Relaxed structures: Ca3Ag3PAs2

One point defect at a time was put into Ca3Ag3PAs2: Ca vacancy; As vacancy (next to 3 Ag and 6 Ca); As-on-Ag antisite. The perfect cell has 27 atoms. Its lattice was held, and the atoms relaxed.

Ca3Ag3PAs2 (P3), relaxed in PBEsol:
{"group": "P3", "cell": {"a": 7.037, "c": 4.218}, "sites": [["Ag", "3d", 0.4086, 0.0842, 0.0001], ["As", "1b", "1/3", "2/3", 0.9999], ["As", "1c", "2/3", "1/3", 0.5001], ["Ca", "3d", 0.081, 0.751, 0.4999], ["P", "1a", 0, 0, 0.9999]]}

A neutral Ca vacancy in Ca3Ag3PAs2 (P3), 27-atom cell, relaxed in PBEsol:
26
Lattice="-7.0365 0 4.218 3.5183 -6.0938 4.218 3.5183 6.0938 4.218" pbc="T T T"
P 0.002 0 0.005
As 0.015 -4.035 4.25
Ag 1.761 -1.924 4.237
Ag -2.587 -0.532 4.201
P -0.029 -0.014 4.156
As -3.516 2.035 4.224
Ag 0.88 2.428 4.248
Ca 2.072 -4.579 6.332
As -3.496 -2.058 6.315
Ca -0.493 -1.932 6.33
Ca -5.007 0.499 6.327
Ca -1.379 1.479 6.321
Ca 2.921 4.018 6.321
As -0.015 4.077 6.313
As 3.485 -1.97 6.355
Ag 1.742 -1.927 8.43
Ag -2.629 -0.521 8.447
Ag 4.43 -0.507 8.44
As -3.504 2.029 8.405
Ag 0.89 2.407 8.36
Ag -1.772 4.096 8.422
Ag -2.687 -3.57 8.467
P -0.046 -0.001 8.494
Ca 2.008 0.542 10.542
Ca -0.586 -2.013 10.554
Ca -1.535 1.479 10.551

A neutral As vacancy (next to 3 Ag and 6 Ca) in Ca3Ag3PAs2 (P3), 27-atom cell, relaxed in PBEsol:
{"group": "R3", "cell": {"a": 12.188, "c": 12.654}, "sites": [["Ag", "9b", 0.1677, 0.4144, 0.6674], ["Ag", "9b", 0.1688, 0.4125, 0.0002], ["Ag", "9b", 0.1689, 0.4133, 0.3323], ["As", "3a", 0, 0, 0.3299], ["As", "3a", 0, 0, 0.6696], ["As", "9b", 0.0008, 0.3354, 0.4998], ["Ca", "9b", 0.0543, 0.8576, 0.8362], ["Ca", "9b", 0.0556, 0.8577, 0.1649], ["Ca", "9b", 0.0572, 0.8606, 0.4994], ["P", "9b", 0.0005, 0.6661, 0.3334]]}

A neutral As-on-Ag antisite in Ca3Ag3PAs2 (P3), 27-atom cell, relaxed in PBEsol:
27
Lattice="-7.0365 0 4.218 3.5183 -6.0938 4.218 3.5183 6.0938 4.218" pbc="T T T"
As 0.927 2.076 4.095
As -0.009 -4.043 4.229
Ag 1.76 -2.018 4.177
Ag -2.59 -0.447 4.248
P 0.018 -0.178 4.2
Ca 2.13 -4.527 6.343
As -3.488 -2.086 6.313
As 3.481 -1.898 6.264
Ca -4.956 0.418 6.255
Ca -1.31 1.599 6.262
Ca 2.817 4.017 6.278
Ca -0.57 -2.017 6.368
Ca 2.023 0.509 6.372
As -0.069 4.222 6.452
Ag -2.573 -0.497 8.379
P -0.019 0.029 8.439
As -3.474 1.98 8.396
Ag 0.835 2.509 8.434
As 0.044 -4.005 8.465
Ag -2.671 -3.586 8.483
Ag 1.771 -1.914 8.48
Ag 4.396 -0.495 8.478
P 6.976 0.002 8.463
Ag -1.822 4.172 8.451
Ca -0.635 -2.001 10.548
Ca 1.994 0.583 10.587
Ca -1.468 1.501 10.57
